Relaxed structures: Mo2SiGe3

One point defect at a time was put into Mo2SiGe3: Si vacancy; Ge vacancy (next to 5 Ge and 5 Mo); Mo vacancy (next to 8 Ge and 2 Si). The perfect cell has 36 atoms. Its lattice was held, and the atoms relaxed.

Mo2SiGe3 (Cm), relaxed in PBEsol:
{"group": "Cm", "cell": {"a": 8.728, "b": 3.27, "c": 6.546, "beta": 112.0}, "sites": [["Ge", "2a", 0.1633, 0.5, 0.3269], ["Ge", "2a", 0.1641, 0.5, 0.8369], ["Ge", "2a", 0.3365, 0, 0.6672], ["Mo", "2a", 0.4974, 0.5, 0.4952], ["Mo", "2a", 0.4985, 0.5, 0.0024], ["Si", "2a", 0.3402, 0, 0.1714]]}

A neutral Si vacancy in Mo2SiGe3 (Cm), 36-atom cell, relaxed in r2SCAN:
35
Lattice="-1.8961 4.9338 -6.0998 1.8961 4.9338 6.0998 8.739 0 -0.0065" pbc="T T T"
Ge 2.881 4.934 -4.188
Mo 5.56 4.934 -3.087
Mo 1.246 3.215 -2.994
Mo 1.246 6.652 -2.994
Ge 3.748 3.31 -2.059
Ge -0.575 4.934 -2.097
Ge 3.748 6.558 -2.059
Ge -0.615 1.65 -2.037
Ge -0.615 8.218 -2.037
Ge 6.213 3.291 -1
Ge 1.842 4.934 -0.967
Ge 6.213 6.576 -1
Ge 1.848 1.585 -0.915
Ge 1.848 8.282 -0.915
Mo 4.406 1.709 -0.023
Mo 8.709 3.304 0.01
Mo 4.352 4.934 0.025
Mo 8.709 6.563 0.01
Mo 4.406 8.158 -0.023
Si 2.564 3.234 1.045
Si 6.921 4.934 1.039
Si 2.564 6.633 1.045
Si 6.888 1.634 1.059
Si 6.888 8.233 1.059
Ge 0.687 1.575 1.92
Ge 0.687 8.293 1.92
Ge 4.999 3.3 2.004
Ge 0.632 4.934 1.989
Ge 4.999 6.568 2.004
Mo 7.509 3.283 3.001
Mo 3.124 4.934 3.001
Mo 7.509 6.584 3.001
Ge 5.654 4.934 4.13
Ge 8.101 4.934 5.109
Mo 10.541 4.934 6.075

A neutral Si vacancy in Mo2SiGe3 (Cm), 36-atom cell, relaxed in PBEsol:
35
Lattice="-1.9052 4.9049 -6.0715 1.9052 4.9049 6.0715 8.7277 0 0.0101" pbc="T T T"
Ge 2.871 4.905 -4.158
Mo 5.551 4.905 -3.059
Mo 1.239 3.2 -2.978
Mo 1.239 6.61 -2.978
Ge -0.582 4.905 -2.076
Ge -0.62 1.642 -2.03
Ge 3.735 3.29 -2.04
Ge 3.735 6.52 -2.04
Ge -0.62 8.168 -2.03
Ge 6.204 3.272 -0.987
Ge 1.838 4.905 -0.962
Ge 6.204 6.538 -0.987
Ge 1.848 1.567 -0.9
Ge 1.848 8.243 -0.9
Mo 4.396 1.696 -0.013
Mo 8.697 3.283 0.026
Mo 4.346 4.905 0.032
Mo 8.697 6.527 0.026
Mo 4.396 8.114 -0.013
Si 2.56 3.222 1.043
Si 6.91 4.905 1.044
Si 2.56 6.587 1.043
Si 6.879 1.624 1.064
Si 6.879 8.186 1.064
Ge 0.701 1.557 1.912
Ge 0.701 8.253 1.912
Ge 4.996 3.279 2.005
Ge 0.636 4.905 1.982
Ge 4.996 6.531 2.005
Mo 7.504 3.263 3.001
Mo 3.126 4.905 2.993
Mo 7.504 6.547 3.001
Ge 5.657 4.905 4.11
Ge 8.099 4.905 5.094
Mo 10.539 4.905 6.063

A neutral Ge vacancy (next to 5 Ge and 5 Mo) in Mo2SiGe3 (Cm), 36-atom cell, relaxed in r2SCAN:
35
Lattice="-1.8961 4.9338 -6.0998 1.8961 4.9338 6.0998 8.739 0 -0.0065" pbc="T T T"
Mo 6.825 4.934 -6.103
Si 0.658 4.934 -5.009
Ge 3.103 4.934 -4.114
Ge 7.482 3.371 -4.034
Ge 7.482 6.497 -4.034
Mo 1.268 3.238 -3.117
Mo 5.544 4.934 -3.111
Mo 1.268 6.63 -3.117
Ge -0.599 1.706 -2.022
Ge 3.737 3.299 -2.004
Ge 3.737 6.569 -2.004
Ge -0.599 8.162 -2.022
Ge 6.285 3.39 -1.067
Ge 1.613 4.934 -1.098
Ge 6.285 6.477 -1.067
Ge 1.838 1.641 -0.976
Ge 1.838 8.227 -0.976
Mo 4.371 1.649 -0.001
Mo 4.305 4.934 0.01
Mo 4.371 8.218 -0.001
Mo 8.732 3.234 0.089
Mo 8.732 6.634 0.089
Si 6.917 1.656 1.031
Si 2.527 3.314 1.013
Si 6.946 4.934 0.998
Si 2.527 6.554 1.013
Si 6.917 8.212 1.031
Ge 4.991 3.285 1.981
Ge 0.63 4.934 2.015
Ge 4.991 6.583 1.981
Mo 7.485 3.303 3.017
Mo 3.126 4.934 3.029
Mo 7.485 6.564 3.017
Ge 5.654 4.934 4.072
Ge 8.116 4.934 5.101

A neutral Ge vacancy (next to 5 Ge and 5 Mo) in Mo2SiGe3 (Cm), 36-atom cell, relaxed in PBEsol:
35
Lattice="-1.9052 4.9049 -6.0715 1.9052 4.9049 6.0715 8.7277 0 0.0101" pbc="T T T"
Mo 6.804 4.905 -6.059
Si 0.648 4.905 -4.992
Ge 3.089 4.905 -4.084
Ge 7.468 3.358 -3.987
Ge 7.468 6.452 -3.987
Mo 1.258 3.222 -3.095
Mo 5.53 4.905 -3.084
Mo 1.258 6.588 -3.095
Ge -0.603 1.688 -2.012
Ge 3.727 3.28 -1.986
Ge 3.727 6.53 -1.986
Ge -0.603 8.122 -2.012
Ge 6.286 3.379 -1.057
Ge 1.609 4.905 -1.091
Ge 6.286 6.431 -1.057
Ge 1.835 1.632 -0.97
Ge 1.835 8.178 -0.97
Mo 4.364 1.641 0.007
Mo 4.303 4.905 0.018
Mo 4.364 8.169 0.007
Mo 8.722 3.216 0.104
Mo 8.722 6.594 0.104
Si 6.905 1.647 1.034
Si 2.52 3.294 1.011
Si 6.933 4.905 1.012
Si 2.52 6.516 1.011
Si 6.905 8.163 1.034
Ge 4.991 3.266 1.982
Ge 0.632 4.905 2.01
Ge 4.991 6.544 1.982
Mo 7.481 3.282 3.017
Mo 3.128 4.905 3.021
Mo 7.481 6.528 3.017
Ge 5.653 4.905 4.061
Ge 8.116 4.905 5.087

A neutral Mo vacancy (next to 8 Ge and 2 Si) in Mo2SiGe3 (Cm), 36-atom cell, relaxed in r2SCAN:
35
Lattice="-1.8961 4.9338 -6.0998 1.8961 4.9338 6.0998 8.739 0 -0.0065" pbc="T T T"
Mo 6.835 4.934 -6.09
Si 0.673 4.934 -5.043
Ge 7.408 3.315 -4.101
Ge 3.117 4.934 -4.11
Ge 7.408 6.553 -4.101
Mo 1.225 3.3 -3.081
Mo 1.225 6.568 -3.081
Ge 3.826 3.33 -2.055
Ge 3.826 6.538 -2.055
Ge -0.601 1.656 -2.036
Ge -0.629 4.934 -2.028
Ge -0.601 8.212 -2.036
Ge 1.855 1.665 -0.999
Ge 6.191 3.284 -0.999
Ge 1.82 4.934 -1.009
Ge 6.191 6.583 -0.999
Ge 1.855 8.203 -0.999
Mo 4.354 1.638 0.025
Mo 8.717 3.293 0
Mo 4.327 4.934 0.021
Mo 8.717 6.574 0
Mo 4.354 8.229 0.025
Si 6.939 1.658 1.041
Si 2.53 3.27 1.05
Si 6.909 4.934 1.023
Si 2.53 6.597 1.05
Si 6.939 8.21 1.041
Ge 4.979 3.287 1.994
Ge 0.623 4.934 1.986
Ge 4.979 6.581 1.994
Mo 7.49 3.31 3.013
Mo 3.121 4.934 3.018
Mo 7.49 6.558 3.013
Ge 5.652 4.934 4.077
Ge 8.11 4.934 5.114

A neutral Mo vacancy (next to 8 Ge and 2 Si) in Mo2SiGe3 (Cm), 36-atom cell, relaxed in PBEsol:
35
Lattice="-1.9052 4.9049 -6.0715 1.9052 4.9049 6.0715 8.7277 0 0.0101" pbc="T T T"
Mo 6.818 4.905 -6.048
Si 0.657 4.905 -5.021
Ge 7.39 3.303 -4.055
Ge 3.104 4.905 -4.084
Ge 7.39 6.507 -4.055
Mo 1.219 3.281 -3.062
Mo 1.219 6.529 -3.062
Ge -0.605 1.645 -2.025
Ge 3.817 3.315 -2.042
Ge -0.628 4.905 -2.015
Ge 3.817 6.495 -2.042
Ge -0.605 8.164 -2.025
Ge 1.853 1.657 -0.994
Ge 6.185 3.271 -0.989
Ge 1.82 4.905 -0.998
Ge 6.185 6.539 -0.989
Ge 1.853 8.153 -0.994
Mo 4.349 1.631 0.029
Mo 8.705 3.272 0.02
Mo 4.321 4.905 0.031
Mo 8.705 6.538 0.02
Mo 4.349 8.179 0.029
Si 2.524 3.249 1.048
Si 6.9 4.905 1.029
Si 2.524 6.561 1.048
Si 6.926 1.642 1.051
Si 6.926 8.168 1.051
Ge 4.98 3.268 1.995
Ge 0.628 4.905 1.98
Ge 4.98 6.542 1.995
Mo 7.487 3.292 3.013
Mo 3.124 4.905 3.009
Mo 7.487 6.517 3.013
Ge 5.651 4.905 4.067
Ge 8.111 4.905 5.1
